Relaxed structures: BaZnOS

Films of BaZnOS were cut with (100) or (110) faces. Each has the bulk's composition, and bare surfaces. Indices refer to the conventional cell of the ordered crystal (Pca21). The in-plane lattice was held at the bulk's, and all atoms relaxed.

The (110) surface of BaZnOS (Pca21), 10.2 Å film, relaxed in HSE06:
32
Lattice="6.0375 0 0 0 11.0298 0 0 0 21.5012" pbc="T T F"
Ba 3.16 0.406 6.342
S 0.08 10.692 6.343
O 3.725 3.17 6.691
Zn 5.571 3.514 6.988
Ba 3.049 5.636 6.995
S 0.027 5.754 7.116
O 0.789 2.545 8.077
Zn 5.861 0.826 8.358
Zn 2.807 2.68 8.413
Ba 0.107 8.648 8.649
O 3.786 1.01 8.682
S 3.108 8.673 8.66
Zn 2.775 10.818 9.896
O 0.722 10.995 9.895
S 3.095 4.345 9.976
Ba 0.087 3.912 10.175
Ba 3.105 7.1 11.326
S 0.076 6.667 11.525
O 3.741 0.018 11.606
Zn 5.794 0.194 11.605
S 0.089 2.339 12.841
O 0.767 10.002 12.819
Ba 3.125 2.364 12.852
Zn 5.826 8.332 13.088
Zn 2.842 10.187 13.144
O 3.808 8.467 13.424
S 3.046 5.259 14.385
Ba 0.03 5.376 14.506
Zn 2.552 7.498 14.514
O 0.706 7.842 14.81
S 3.098 0.321 15.158
Ba 0.141 10.607 15.159

The (110) surface of BaZnOS (Pca21), 10.2 Å film, relaxed in PBEsol:
32
Lattice="5.9707 0 0 0 10.794 0 0 0 21.5012" pbc="T T F"
Ba 3.072 0.375 6.436
S 0.032 10.361 6.395
O 3.686 3.122 6.676
Zn 5.513 3.466 7.002
Ba 3.006 5.586 7.02
S 0.016 5.67 7.307
O 0.844 2.473 8
Zn 5.818 0.791 8.324
Zn 2.813 2.69 8.425
S 3.042 8.518 8.621
O 3.804 1.044 8.746
Ba 0.071 8.462 8.802
O 0.751 0.036 9.913
Zn 2.771 10.569 9.887
S 3.026 4.333 9.968
Ba 0.051 3.749 10.141
Ba 3.036 7.028 11.36
S 0.041 6.444 11.533
Zn 5.756 0.208 11.614
O 3.737 10.741 11.588
Ba 3.056 2.315 12.699
O 0.819 9.733 12.755
S 0.057 2.259 12.88
Zn 5.798 8.087 13.077
Zn 2.832 9.986 13.177
O 3.83 8.304 13.501
S 3.002 5.107 14.195
Ba 0.02 5.191 14.481
Zn 2.528 7.311 14.499
O 0.701 7.655 14.826
S 3.018 0.416 15.106
Ba 0.087 10.402 15.065

The (110) surface of BaZnOS (Pca21), 10.2 Å film, relaxed in r2SCAN:
32
Lattice="6.0241 0 0 0 10.9062 0 0 0 21.5012" pbc="T T F"
Ba 3.086 0.409 6.392
S 0.023 10.519 6.356
O 3.74 3.144 6.686
Zn 5.581 3.479 6.97
Ba 3.037 5.629 6.966
S 0.024 5.705 7.186
O 0.856 2.493 7.984
Zn 5.861 0.813 8.324
Zn 2.835 2.703 8.421
S 3.069 8.622 8.62
O 3.839 1.061 8.748
Ba 0.072 8.547 8.746
O 0.76 0.049 9.901
Zn 2.793 10.709 9.894
S 3.043 4.358 9.969
Ba 0.04 3.782 10.14
Ba 3.052 7.107 11.361
S 0.031 6.531 11.532
Zn 5.805 0.18 11.607
O 3.773 10.84 11.6
Ba 3.084 2.342 12.756
O 0.827 9.828 12.753
S 0.057 2.267 12.881
Zn 5.848 8.186 13.081
Zn 2.849 10.076 13.178
O 3.868 8.396 13.517
S 3.036 5.184 14.315
Ba 0.025 5.26 14.535
Zn 2.569 7.41 14.531
O 0.728 7.745 14.815
S 3.035 0.37 15.145
Ba 0.074 10.48 15.109
